LaLiSi (P63/mmc)

This crystal was built from LaCuSi (P63/mmc) by replacing Cu by Li.

How was it computed?
PBEsol: plane-wave DFT, gave the structure
PET-OMAD-S: machine-learned potential, relaxed for itself

Computing times, on virtual CPUs of a shared Intel Xeon (Granite Rapids) server
Method | k-points | One run
PBEsol | 10×10×5 | 19 s on 1 CPU
PET-OMAD-S | n/a | under 1 s on 1 CPU
One run is the wall time to compute the 6-atom cell from scratch, at fixed geometry with those k-points, plus any analysis of its bands, orbitals and charges, which differs between methods.

A machine-learned potential finds that this structure, once disturbed, distorts and gains at least 9 meV per atom. The plasma energy is the unscreened one, from the bands' slopes on the Fermi surface, which was sampled on a fine grid of its own, and not on the k-mesh. It is not the plasmon's energy, which is shifted by transitions between bands. Among metals that have been measured, Drude fits to optical data mostly come within 10% of such values for simple and noble metals. They are up to about 40% lower for transition metals and their compounds, and lower still for strongly correlated ones. The mean over directions is a root mean square. The product ρλ of resistivity and mean free path follows from the Fermi surface alone, which was sampled on a fine grid of its own, and not on the k-mesh. It assumes one mean free path λ for all electrons, and gives neither ρ nor λ by itself. The smaller it is, the less resistivity a thin film's or wire's surfaces add. As a guide to real films it is rough: among metals that have been measured, fits to resistivity against thickness match it for some, and are larger for most, at times tenfold. The mean over directions is a harmonic one.

Where are the atoms?
The crystal is hexagonal (P63/mmc). Its primitive cell in extended XYZ format, in Å:
6
Lattice="4.4988 0 0 -2.2494 3.8961 0 0 0 7.6669" pbc="T T T"
Si 2.249 1.299 5.75
Si 0 2.597 1.917
Li 0 2.597 5.75
Li 2.249 1.299 1.917
La 0 0 3.833
La 0 0 0

What does the calculation predict?
Property | PBEsol | PET-OMAD-S
Formation energy (eV/atom) | −0.523 | −0.523
Volume per atom (Å³) | 22.40 | 21.84
Drude plasma energy (mean over directions), in eV | 1.82 | n/a
Resistivity times mean free path, ρλ (mean over directions), in 10⁻¹⁶ Ω m² | 63.1 | n/a

It has no band gap in PBEsol, and the states at the Fermi level are mainly La d and Si p.

What is known of its stability?
At 0 K, PBEsol finds it unstable, with imaginary vibration at the zone centre (down to 96i cm⁻¹).